Relaxed structures: FeSi2

The crystal structure of FeSi2 was changed from P4/mmm to AlB2 type or fluorite. The composition was held, and the atoms and the lattice relaxed within each structure's symmetry.

FeSi2 (P4/mmm), relaxed in PBE (VASP):
{"group": "P4/mmm", "cell": {"a": 2.703, "c": 5.138}, "sites": [["Fe", "1a", 0, 0, 0], ["Si", "2h", 0.5, 0.5, 0.2724]]}

FeSi2 (P6/mmm), unstable to distortion according to a learned potential, relaxed in PBE (VASP) (doubtful):
{"group": "P6/mmm", "cell": {"a": 4.087, "c": 2.533}, "sites": [["Fe", "1a", 0, 0, 0], ["Si", "2d", "1/3", "2/3", 0.5]]}

FeSi2 (Fm-3m), spin-polarized, relaxed in PBE (VASP):
{"group": "Fm-3m", "cell": {"a": 5.388}, "sites": [["Fe", "4a", 0, 0, 0], ["Si", "8c", 0.25, 0.25, 0.25]]}
